Relaxed structures: Pt4S3Te5

In Pt4S3Te5, one Te atom in 20 (site 2 of 5) was replaced by Se, Br or I. All runs used one cell of 48 atoms, in which the atoms and the lattice relaxed.

Pt4S3Te5 (P3m1), relaxed in rVV10 (our DFT code):
{"group": "P3m1", "cell": {"a": 3.961, "c": 20.806}, "sites": [["Pt", "1b", "1/3", "2/3", 0.2518], ["Pt", "1b", "1/3", "2/3", 0.5241], ["Pt", "1b", "1/3", "2/3", 0.7413], ["Pt", "1b", "1/3", "2/3", 0.9788], ["S", "1a", 0, 0, 0.6858], ["S", "1a", 0, 0, 0.9221], ["S", "1c", "2/3", "1/3", 0.5803], ["Te", "1a", 0, 0, 0.1807], ["Te", "1a", 0, 0, 0.4575], ["Te", "1c", "2/3", "1/3", 0.0467], ["Te", "1c", "2/3", "1/3", 0.3226], ["Te", "1c", "2/3", "1/3", 0.8081]]}

Pt4S3Te5 (P3m1), relaxed in SCAN+rVV10 (VASP):
{"group": "P3m1", "cell": {"a": 3.869, "c": 20.124}, "sites": [["Pt", "1b", "1/3", "2/3", 0.2518], ["Pt", "1b", "1/3", "2/3", 0.52], ["Pt", "1b", "1/3", "2/3", 0.7428], ["Pt", "1b", "1/3", "2/3", 0.9818], ["S", "1a", 0, 0, 0.6869], ["S", "1a", 0, 0, 0.9246], ["S", "1c", "2/3", "1/3", 0.5767], ["Te", "1a", 0, 0, 0.1815], ["Te", "1a", 0, 0, 0.454], ["Te", "1c", "2/3", "1/3", 0.0492], ["Te", "1c", "2/3", "1/3", 0.3217], ["Te", "1c", "2/3", "1/3", 0.8091]]}

Pt4S3Te5 (P3m1), relaxed in r2SCAN+rVV10 (our DFT code):
{"group": "P3m1", "cell": {"a": 3.88, "c": 20.588}, "sites": [["Pt", "1b", "1/3", "2/3", 0.0225], ["Pt", "1b", "1/3", "2/3", 0.2584], ["Pt", "1b", "1/3", "2/3", 0.4749], ["Pt", "1b", "1/3", "2/3", 0.7483], ["S", "1a", 0, 0, 0.0785], ["S", "1a", 0, 0, 0.3135], ["S", "1c", "2/3", "1/3", 0.4191], ["Te", "1a", 0, 0, 0.5409], ["Te", "1a", 0, 0, 0.8185], ["Te", "1c", "2/3", "1/3", 0.1922], ["Te", "1c", "2/3", "1/3", 0.6782], ["Te", "1c", "2/3", "1/3", 0.9551]]}

Pt4S3Te5 (P3m1), relaxed in HSE06+D3(BJ) (our DFT code):
{"group": "P3m1", "cell": {"a": 3.849, "c": 19.196}, "sites": [["Pt", "1b", "1/3", "2/3", 0.0198], ["Pt", "1b", "1/3", "2/3", 0.2593], ["Pt", "1b", "1/3", "2/3", 0.4776], ["Pt", "1b", "1/3", "2/3", 0.7478], ["S", "1a", 0, 0, 0.078], ["S", "1a", 0, 0, 0.3166], ["S", "1c", "2/3", "1/3", 0.4195], ["Te", "1a", 0, 0, 0.5469], ["Te", "1a", 0, 0, 0.8216], ["Te", "1c", "2/3", "1/3", 0.1895], ["Te", "1c", "2/3", "1/3", 0.6743], ["Te", "1c", "2/3", "1/3", 0.949]]}

Se substituting for Te (site 2 of 5) in Pt4S3Te5 (P3m1), 1 in 20, relaxed in r2SCAN+D3(BJ) (our DFT code):
{"group": "P3m1", "cell": {"a": 7.737, "c": 20.438}, "sites": [["Pt", "1b", "1/3", "2/3", 0.2484], ["Pt", "1b", "1/3", "2/3", 0.5246], ["Pt", "1b", "1/3", "2/3", 0.7427], ["Pt", "1b", "1/3", "2/3", 0.9794], ["Pt", "3d", 0.3296, 0.1648, 0.9799], ["Pt", "3d", 0.3332, 0.1666, 0.2503], ["Pt", "3d", 0.3333, 0.1667, 0.5246], ["Pt", "3d", 0.3334, 0.1667, 0.7423], ["S", "1a", 0, 0, 0.5808], ["S", "1c", "2/3", "1/3", 0.6868], ["S", "1c", "2/3", "1/3", 0.9271], ["S", "3d", 0.0001, 0.5, 0.5808], ["S", "3d", 0.1669, 0.3337, 0.6868], ["S", "3d", 0.1672, 0.3344, 0.9227], ["Se", "1a", 0, 0, 0.0388], ["Te", "1a", 0, 0, 0.321], ["Te", "1a", 0, 0, 0.8091], ["Te", "1c", "2/3", "1/3", 0.1797], ["Te", "1c", "2/3", "1/3", 0.4578], ["Te", "3d", 0.0006, 0.5003, 0.0478], ["Te", "3d", 0.0017, 0.5009, 0.3203], ["Te", "3d", 0.1652, 0.3304, 0.1785], ["Te", "3d", 0.1667, 0.3333, 0.4579], ["Te", "3d", 0.5001, 0.0002, 0.8093]]}

Se substituting for Te (site 2 of 5) in Pt4S3Te5 (P3m1), 1 in 20, relaxed in rVV10 (our DFT code):
{"group": "P3m1", "cell": {"a": 7.9, "c": 20.799}, "sites": [["Pt", "1b", "1/3", "2/3", 0.2488], ["Pt", "1b", "1/3", "2/3", 0.5242], ["Pt", "1b", "1/3", "2/3", 0.7423], ["Pt", "1b", "1/3", "2/3", 0.9798], ["Pt", "3d", 0.3294, 0.1647, 0.9804], ["Pt", "3d", 0.3332, 0.1666, 0.2506], ["Pt", "3d", 0.3333, 0.1667, 0.5241], ["Pt", "3d", 0.3334, 0.1667, 0.742], ["S", "1a", 0, 0, 0.5805], ["S", "1c", "2/3", "1/3", 0.6863], ["S", "1c", "2/3", "1/3", 0.9269], ["S", "3d", 0, 0.5, 0.5805], ["S", "3d", 0.1668, 0.3337, 0.6863], ["S", "3d", 0.1669, 0.3339, 0.923], ["Se", "1a", 0, 0, 0.0402], ["Te", "1a", 0, 0, 0.3217], ["Te", "1a", 0, 0, 0.809], ["Te", "1c", "2/3", "1/3", 0.1797], ["Te", "1c", "2/3", "1/3", 0.457], ["Te", "3d", 0.0006, 0.5003, 0.0484], ["Te", "3d", 0.0015, 0.5007, 0.321], ["Te", "3d", 0.1652, 0.3303, 0.1784], ["Te", "3d", 0.1667, 0.3334, 0.4571], ["Te", "3d", 0.5001, 0.0002, 0.8093]]}

Se substituting for Te (site 2 of 5) in Pt4S3Te5 (P3m1), 1 in 20, relaxed in SCAN+rVV10 (VASP):
{"group": "P3m1", "cell": {"a": 7.706, "c": 20.321}, "sites": [["Pt", "1b", "1/3", "2/3", 0.2479], ["Pt", "1b", "1/3", "2/3", 0.5231], ["Pt", "1b", "1/3", "2/3", 0.7436], ["Pt", "1b", "1/3", "2/3", 0.9808], ["Pt", "3d", 0.3298, 0.1649, 0.981], ["Pt", "3d", 0.3332, 0.1666, 0.2499], ["Pt", "3d", 0.3333, 0.1667, 0.5231], ["Pt", "3d", 0.3333, 0.1667, 0.7433], ["S", "1a", 0, 0, 0.5796], ["S", "1c", "2/3", "1/3", 0.6876], ["S", "1c", "2/3", "1/3", 0.928], ["S", "3d", 0.0001, 0.5001, 0.5796], ["S", "3d", 0.1669, 0.3338, 0.6876], ["S", "3d", 0.1674, 0.3348, 0.9235], ["Se", "1a", 0, 0, 0.039], ["Te", "1a", 0, 0, 0.3196], ["Te", "1a", 0, 0, 0.8094], ["Te", "1c", "2/3", "1/3", 0.1804], ["Te", "1c", "2/3", "1/3", 0.4571], ["Te", "3d", 0.0007, 0.5003, 0.0484], ["Te", "3d", 0.0017, 0.5009, 0.3189], ["Te", "3d", 0.1652, 0.3304, 0.1792], ["Te", "3d", 0.1666, 0.3333, 0.4572], ["Te", "3d", 0.5001, 0.0001, 0.8096]]}

Se substituting for Te (site 2 of 5) in Pt4S3Te5 (P3m1), 1 in 20, relaxed in r2SCAN+rVV10 (our DFT code):
{"group": "P3m1", "cell": {"a": 7.739, "c": 20.588}, "sites": [["Pt", "1b", "1/3", "2/3", 0.2483], ["Pt", "1b", "1/3", "2/3", 0.5252], ["Pt", "1b", "1/3", "2/3", 0.7426], ["Pt", "1b", "1/3", "2/3", 0.9791], ["Pt", "3d", 0.3296, 0.1648, 0.9795], ["Pt", "3d", 0.3332, 0.1666, 0.2501], ["Pt", "3d", 0.3333, 0.1667, 0.5251], ["Pt", "3d", 0.3334, 0.1667, 0.7423], ["S", "1a", 0, 0, 0.5811], ["S", "1c", "2/3", "1/3", 0.687], ["S", "1c", "2/3", "1/3", 0.927], ["S", "3d", 0.0001, 0.5, 0.5811], ["S", "3d", 0.1669, 0.3337, 0.6869], ["S", "3d", 0.1672, 0.3344, 0.9227], ["Se", "1a", 0, 0, 0.0381], ["Te", "1a", 0, 0, 0.3206], ["Te", "1a", 0, 0, 0.8087], ["Te", "1c", "2/3", "1/3", 0.18], ["Te", "1c", "2/3", "1/3", 0.4586], ["Te", "3d", 0.0006, 0.5003, 0.0472], ["Te", "3d", 0.0017, 0.5009, 0.3198], ["Te", "3d", 0.1652, 0.3304, 0.1788], ["Te", "3d", 0.1667, 0.3333, 0.4587], ["Te", "3d", 0.5001, 0.0002, 0.8089]]}

Se substituting for Te (site 2 of 5) in Pt4S3Te5 (P3m1), 1 in 20, relaxed in HSE06+D3(BJ) (our DFT code):
{"group": "P3m1", "cell": {"a": 7.682, "c": 19.183}, "sites": [["Pt", "1b", "1/3", "2/3", 0.2493], ["Pt", "1b", "1/3", "2/3", 0.5222], ["Pt", "1b", "1/3", "2/3", 0.7419], ["Pt", "1b", "1/3", "2/3", 0.9809], ["Pt", "3d", 0.3287, 0.1643, 0.9818], ["Pt", "3d", 0.3331, 0.1666, 0.2515], ["Pt", "3d", 0.3334, 0.1667, 0.7414], ["Pt", "3d", 0.3335, 0.1668, 0.5221], ["S", "1a", 0, 0, 0.5804], ["S", "1c", "2/3", "1/3", 0.6838], ["S", "1c", "2/3", "1/3", 0.9267], ["S", "3d", 0, 0.5, 0.5805], ["S", "3d", 0.1668, 0.3335, 0.9225], ["S", "3d", 0.1669, 0.3337, 0.6839], ["Se", "1a", 0, 0, 0.0446], ["Te", "1a", 0, 0, 0.3253], ["Te", "1a", 0, 0, 0.8114], ["Te", "1c", "2/3", "1/3", 0.1779], ["Te", "1c", "2/3", "1/3", 0.4523], ["Te", "3d", 0.0004, 0.5002, 0.0522], ["Te", "3d", 0.0018, 0.5009, 0.3245], ["Te", "3d", 0.1647, 0.3295, 0.1764], ["Te", "3d", 0.1667, 0.3334, 0.4526], ["Te", "3d", 0.5003, 0.0005, 0.8117]]}

Br substituting for Te (site 2 of 5) in Pt4S3Te5 (P3m1), 1 in 20, relaxed in r2SCAN+D3(BJ) (our DFT code):
{"group": "P3m1", "cell": {"a": 7.742, "c": 20.579}, "sites": [["Br", "1a", 0, 0, 0.0508], ["Pt", "1b", "1/3", "2/3", 0.2546], ["Pt", "1b", "1/3", "2/3", 0.5252], ["Pt", "1b", "1/3", "2/3", 0.7421], ["Pt", "1b", "1/3", "2/3", 0.9757], ["Pt", "3d", 0.3331, 0.1666, 0.7414], ["Pt", "3d", 0.3334, 0.1667, 0.5253], ["Pt", "3d", 0.3339, 0.1669, 0.2526], ["Pt", "3d", 0.3359, 0.1679, 0.9738], ["S", "1a", 0, 0, 0.5812], ["S", "1c", "2/3", "1/3", 0.686], ["S", "1c", "2/3", "1/3", 0.9216], ["S", "3d", 0.1647, 0.3295, 0.9206], ["S", "3d", 0.1669, 0.3339, 0.6867], ["S", "3d", 0.5001, 0.0002, 0.5811], ["Te", "1a", 0, 0, 0.3219], ["Te", "1a", 0, 0, 0.8081], ["Te", "1c", "2/3", "1/3", 0.1823], ["Te", "1c", "2/3", "1/3", 0.4594], ["Te", "3d", 0.1666, 0.3332, 0.4591], ["Te", "3d", 0.1682, 0.3364, 0.1825], ["Te", "3d", 0.5006, 0.0013, 0.3233], ["Te", "3d", 0.5009, 0.0019, 0.8081], ["Te", "3d", 0.501, 0.0021, 0.0423]]}

Br substituting for Te (site 2 of 5) in Pt4S3Te5 (P3m1), 1 in 20, relaxed in rVV10 (our DFT code):
{"group": "P3m1", "cell": {"a": 7.907, "c": 20.87}, "sites": [["Br", "1a", 0, 0, 0.0555], ["Pt", "1b", "1/3", "2/3", 0.2535], ["Pt", "1b", "1/3", "2/3", 0.5243], ["Pt", "1b", "1/3", "2/3", 0.742], ["Pt", "1b", "1/3", "2/3", 0.9775], ["Pt", "3d", 0.3331, 0.1666, 0.7414], ["Pt", "3d", 0.3335, 0.1668, 0.5244], ["Pt", "3d", 0.3337, 0.1669, 0.2513], ["Pt", "3d", 0.3348, 0.1674, 0.9758], ["S", "1a", 0, 0, 0.5807], ["S", "1c", "2/3", "1/3", 0.6856], ["S", "1c", "2/3", "1/3", 0.9229], ["S", "3d", 0.1639, 0.3278, 0.9223], ["S", "3d", 0.1668, 0.3335, 0.6864], ["S", "3d", 0.5002, 0.0004, 0.5806], ["Te", "1a", 0, 0, 0.3213], ["Te", "1a", 0, 0, 0.8086], ["Te", "1c", "2/3", "1/3", 0.1806], ["Te", "1c", "2/3", "1/3", 0.4579], ["Te", "3d", 0.1665, 0.3331, 0.4577], ["Te", "3d", 0.1684, 0.3368, 0.1808], ["Te", "3d", 0.5007, 0.0014, 0.3228], ["Te", "3d", 0.5009, 0.0017, 0.8086], ["Te", "3d", 0.501, 0.002, 0.0443]]}

Br substituting for Te (site 2 of 5) in Pt4S3Te5 (P3m1), 1 in 20, relaxed in SCAN+rVV10 (VASP):
{"group": "P3m1", "cell": {"a": 7.714, "c": 20.465}, "sites": [["Br", "1a", 0, 0, 0.0542], ["Pt", "1b", "1/3", "2/3", 0.2574], ["Pt", "1b", "1/3", "2/3", 0.5212], ["Pt", "1b", "1/3", "2/3", 0.7423], ["Pt", "1b", "1/3", "2/3", 0.9772], ["Pt", "3d", 0.3331, 0.1666, 0.7416], ["Pt", "3d", 0.3333, 0.1667, 0.5214], ["Pt", "3d", 0.3339, 0.167, 0.2552], ["Pt", "3d", 0.3371, 0.1685, 0.975], ["S", "1a", 0, 0, 0.5775], ["S", "1c", "2/3", "1/3", 0.6859], ["S", "1c", "2/3", "1/3", 0.9224], ["S", "3d", 0.1644, 0.3289, 0.9222], ["S", "3d", 0.1671, 0.3342, 0.6866], ["S", "3d", 0.5001, 0.0001, 0.5774], ["Te", "1a", 0, 0, 0.3231], ["Te", "1a", 0, 0, 0.8077], ["Te", "1c", "2/3", "1/3", 0.1859], ["Te", "1c", "2/3", "1/3", 0.4564], ["Te", "3d", 0.1666, 0.3332, 0.4561], ["Te", "3d", 0.1684, 0.3368, 0.186], ["Te", "3d", 0.5006, 0.0012, 0.3246], ["Te", "3d", 0.5009, 0.0018, 0.8076], ["Te", "3d", 0.5012, 0.0024, 0.0427]]}

Br substituting for Te (site 2 of 5) in Pt4S3Te5 (P3m1), 1 in 20, relaxed in r2SCAN+rVV10 (our DFT code):
{"group": "P3m1", "cell": {"a": 7.739, "c": 20.804}, "sites": [["Br", "1a", 0, 0, 0.0487], ["Pt", "1b", "1/3", "2/3", 0.2544], ["Pt", "1b", "1/3", "2/3", 0.5265], ["Pt", "1b", "1/3", "2/3", 0.7422], ["Pt", "1b", "1/3", "2/3", 0.9743], ["Pt", "3d", 0.3331, 0.1666, 0.7415], ["Pt", "3d", 0.3334, 0.1667, 0.5266], ["Pt", "3d", 0.3338, 0.1669, 0.2527], ["Pt", "3d", 0.3361, 0.168, 0.9725], ["S", "1a", 0, 0, 0.5821], ["S", "1c", "2/3", "1/3", 0.6864], ["S", "1c", "2/3", "1/3", 0.9208], ["S", "3d", 0.1649, 0.3298, 0.9197], ["S", "3d", 0.167, 0.3339, 0.6872], ["S", "3d", 0.5001, 0.0002, 0.582], ["Te", "1a", 0, 0, 0.3214], ["Te", "1a", 0, 0, 0.8076], ["Te", "1c", "2/3", "1/3", 0.183], ["Te", "1c", "2/3", "1/3", 0.4611], ["Te", "3d", 0.1666, 0.3332, 0.4609], ["Te", "3d", 0.1681, 0.3361, 0.183], ["Te", "3d", 0.5006, 0.0012, 0.3227], ["Te", "3d", 0.5009, 0.0019, 0.8077], ["Te", "3d", 0.501, 0.002, 0.0405]]}

Br substituting for Te (site 2 of 5) in Pt4S3Te5 (P3m1), 1 in 20, relaxed in HSE06+D3(BJ) (our DFT code):
{"group": "P3m1", "cell": {"a": 7.69, "c": 19.24}, "sites": [["Br", "1a", 0, 0, 0.0564], ["Pt", "1b", "1/3", "2/3", 0.2541], ["Pt", "1b", "1/3", "2/3", 0.5221], ["Pt", "1b", "1/3", "2/3", 0.7415], ["Pt", "1b", "1/3", "2/3", 0.9789], ["Pt", "3d", 0.3325, 0.1662, 0.9776], ["Pt", "3d", 0.3333, 0.1666, 0.5223], ["Pt", "3d", 0.3333, 0.1666, 0.7407], ["Pt", "3d", 0.3341, 0.167, 0.2527], ["S", "1a", 0, 0, 0.5805], ["S", "1c", "2/3", "1/3", 0.6831], ["S", "1c", "2/3", "1/3", 0.923], ["S", "3d", 0, 0.5, 0.5803], ["S", "3d", 0.1647, 0.3294, 0.9217], ["S", "3d", 0.1669, 0.3339, 0.684], ["Te", "1a", 0, 0, 0.3253], ["Te", "1a", 0, 0, 0.8107], ["Te", "1c", "2/3", "1/3", 0.1791], ["Te", "1c", "2/3", "1/3", 0.4534], ["Te", "3d", 0.1666, 0.3332, 0.453], ["Te", "3d", 0.1679, 0.3358, 0.179], ["Te", "3d", 0.5002, 0.0003, 0.3264], ["Te", "3d", 0.5011, 0.0022, 0.8109], ["Te", "3d", 0.5012, 0.0025, 0.0486]]}

I substituting for Te (site 2 of 5) in Pt4S3Te5 (P3m1), 1 in 20, relaxed in r2SCAN+D3(BJ) (our DFT code) (doubtful):
{"group": "P3m1", "cell": {"a": 7.732, "c": 21.047}, "sites": [["I", "1a", 0, 0, 0.0495], ["Pt", "1b", "1/3", "2/3", 0.2592], ["Pt", "1b", "1/3", "2/3", 0.5282], ["Pt", "1b", "1/3", "2/3", 0.7404], ["Pt", "1b", "1/3", "2/3", 0.9691], ["Pt", "3d", 0.3332, 0.1666, 0.7399], ["Pt", "3d", 0.3334, 0.1667, 0.5283], ["Pt", "3d", 0.3334, 0.1667, 0.9682], ["Pt", "3d", 0.3337, 0.1669, 0.2571], ["S", "1a", 0, 0, 0.5831], ["S", "1c", "2/3", "1/3", 0.6855], ["S", "1c", "2/3", "1/3", 0.9158], ["S", "3d", 0.1651, 0.3302, 0.9151], ["S", "3d", 0.1668, 0.3337, 0.6862], ["S", "3d", 0.5, 0.0001, 0.583], ["Te", "1a", 0, 0, 0.325], ["Te", "1a", 0, 0, 0.8052], ["Te", "1c", "2/3", "1/3", 0.1875], ["Te", "1c", "2/3", "1/3", 0.4636], ["Te", "3d", 0.1665, 0.333, 0.4634], ["Te", "3d", 0.1683, 0.3367, 0.1884], ["Te", "3d", 0.5008, 0.0015, 0.3263], ["Te", "3d", 0.5008, 0.0016, 0.0349], ["Te", "3d", 0.5008, 0.0017, 0.8052]]}

I substituting for Te (site 2 of 5) in Pt4S3Te5 (P3m1), 1 in 20, relaxed in rVV10 (our DFT code):
{"group": "P3m1", "cell": {"a": 7.915, "c": 21.006}, "sites": [["I", "1a", 0, 0, 0.0552], ["Pt", "1b", "1/3", "2/3", 0.2566], ["Pt", "1b", "1/3", "2/3", 0.5249], ["Pt", "1b", "1/3", "2/3", 0.7408], ["Pt", "1b", "1/3", "2/3", 0.9753], ["Pt", "3d", 0.3331, 0.1665, 0.7404], ["Pt", "3d", 0.3334, 0.1667, 0.5251], ["Pt", "3d", 0.3338, 0.1669, 0.2539], ["Pt", "3d", 0.3346, 0.1673, 0.9738], ["S", "1a", 0, 0, 0.5809], ["S", "1c", "2/3", "1/3", 0.6851], ["S", "1c", "2/3", "1/3", 0.9201], ["S", "3d", 0.1651, 0.3303, 0.9196], ["S", "3d", 0.1667, 0.3335, 0.6857], ["S", "3d", 0.5001, 0.0003, 0.5808], ["Te", "1a", 0, 0, 0.3234], ["Te", "1a", 0, 0, 0.807], ["Te", "1c", "2/3", "1/3", 0.1831], ["Te", "1c", "2/3", "1/3", 0.4591], ["Te", "3d", 0.1665, 0.333, 0.4589], ["Te", "3d", 0.1689, 0.3377, 0.1841], ["Te", "3d", 0.5007, 0.0014, 0.8069], ["Te", "3d", 0.5009, 0.0018, 0.0419], ["Te", "3d", 0.5009, 0.0018, 0.3249]]}

I substituting for Te (site 2 of 5) in Pt4S3Te5 (P3m1), 1 in 20, relaxed in SCAN+rVV10 (VASP):
{"group": "P3m1", "cell": {"a": 7.677, "c": 21.548}, "sites": [["I", "1a", 0, 0, 0.0437], ["Pt", "1b", "1/3", "2/3", 0.2584], ["Pt", "1b", "1/3", "2/3", 0.531], ["Pt", "1b", "1/3", "2/3", 0.7415], ["Pt", "1b", "1/3", "2/3", 0.9654], ["Pt", "3d", 0.333, 0.1665, 0.965], ["Pt", "3d", 0.3333, 0.1666, 0.741], ["Pt", "3d", 0.3333, 0.1667, 0.5311], ["Pt", "3d", 0.3336, 0.1668, 0.2572], ["S", "1a", 0, 0, 0.5845], ["S", "1c", "2/3", "1/3", 0.6878], ["S", "1c", "2/3", "1/3", 0.9143], ["S", "3d", 0.1649, 0.3297, 0.9126], ["S", "3d", 0.1669, 0.3339, 0.6884], ["S", "3d", 0.5, 0.0001, 0.5844], ["Te", "1a", 0, 0, 0.3227], ["Te", "1a", 0, 0, 0.8041], ["Te", "1c", "2/3", "1/3", 0.1904], ["Te", "1c", "2/3", "1/3", 0.4685], ["Te", "3d", 0.1665, 0.3331, 0.4684], ["Te", "3d", 0.1676, 0.3352, 0.1909], ["Te", "3d", 0.5004, 0.0008, 0.0291], ["Te", "3d", 0.5005, 0.0009, 0.3236], ["Te", "3d", 0.5008, 0.0016, 0.8041]]}

I substituting for Te (site 2 of 5) in Pt4S3Te5 (P3m1), 1 in 20, relaxed in r2SCAN+rVV10 (our DFT code):
{"group": "P3m1", "cell": {"a": 7.728, "c": 21.32}, "sites": [["I", "1a", 0, 0, 0.0473], ["Pt", "1b", "1/3", "2/3", 0.259], ["Pt", "1b", "1/3", "2/3", 0.5297], ["Pt", "1b", "1/3", "2/3", 0.7405], ["Pt", "1b", "1/3", "2/3", 0.9675], ["Pt", "3d", 0.3332, 0.1666, 0.74], ["Pt", "3d", 0.3334, 0.1667, 0.5299], ["Pt", "3d", 0.3336, 0.1668, 0.9666], ["Pt", "3d", 0.3337, 0.1668, 0.2571], ["S", "1a", 0, 0, 0.5841], ["S", "1c", "2/3", "1/3", 0.6861], ["S", "1c", "2/3", "1/3", 0.9148], ["S", "3d", 0.1652, 0.3304, 0.9141], ["S", "3d", 0.1669, 0.3337, 0.6867], ["S", "3d", 0.5, 0.0001, 0.584], ["Te", "1a", 0, 0, 0.3244], ["Te", "1a", 0, 0, 0.8047], ["Te", "1c", "2/3", "1/3", 0.1883], ["Te", "1c", "2/3", "1/3", 0.4656], ["Te", "3d", 0.1665, 0.3331, 0.4654], ["Te", "3d", 0.1681, 0.3363, 0.1891], ["Te", "3d", 0.5007, 0.0015, 0.3256], ["Te", "3d", 0.5008, 0.0015, 0.0327], ["Te", "3d", 0.5008, 0.0017, 0.8047]]}

I substituting for Te (site 2 of 5) in Pt4S3Te5 (P3m1), 1 in 20, relaxed in HSE06+D3(BJ) (our DFT code) (doubtful: it relaxed to a cell whose proportions differ from the given one's by over 8%):
{"group": "P3m1", "cell": {"a": 7.7, "c": 19.306}, "sites": [["I", "1a", 0, 0, 0.0571], ["Pt", "1b", "1/3", "2/3", 0.2565], ["Pt", "1b", "1/3", "2/3", 0.5226], ["Pt", "1b", "1/3", "2/3", 0.7404], ["Pt", "1b", "1/3", "2/3", 0.9775], ["Pt", "3d", 0.3324, 0.1662, 0.9763], ["Pt", "3d", 0.3332, 0.1666, 0.74], ["Pt", "3d", 0.3332, 0.1666, 0.5227], ["Pt", "3d", 0.3342, 0.1671, 0.2543], ["S", "1a", 0, 0, 0.5805], ["S", "1c", "2/3", "1/3", 0.6828], ["S", "1c", "2/3", "1/3", 0.921], ["S", "3d", 0, 0.5, 0.5805], ["S", "3d", 0.1658, 0.3317, 0.9196], ["S", "3d", 0.1667, 0.3335, 0.6834], ["Te", "1a", 0, 0, 0.3267], ["Te", "1a", 0, 0, 0.8096], ["Te", "1c", "2/3", "1/3", 0.1805], ["Te", "1c", "2/3", "1/3", 0.4542], ["Te", "3d", 0.1666, 0.3333, 0.4538], ["Te", "3d", 0.1687, 0.3373, 0.1813], ["Te", "3d", 0.5004, 0.0008, 0.328], ["Te", "3d", 0.5007, 0.0015, 0.8096], ["Te", "3d", 0.501, 0.0019, 0.0474]]}
